Relaxed structures: Pb2SnTiS6

The crystal structure of Pb2SnTiS6 was changed from Pmm2 to Pm or Fm-3m. The composition was held, and the atoms and the lattice relaxed within each structure's symmetry.

Pb2SnTiS6 (Pmm2), unstable to distortion according to a learned potential, relaxed in rVV10:
{"group": "Pmm2", "cell": {"a": 4.528, "b": 9.73, "c": 5.953}, "sites": [["Pb", "2g", 0, 0.2425, 0.1255], ["S", "1a", 0, 0, 0.4188], ["S", "1b", 0, 0.5, 0.3767], ["S", "1c", 0.5, 0, 0.9306], ["S", "1d", 0.5, 0.5, 0.9739], ["S", "2h", 0.5, 0.2407, 0.4332], ["Sn", "1d", 0.5, 0.5, 0.5776], ["Ti", "1c", 0.5, 0, 0.5648]]}
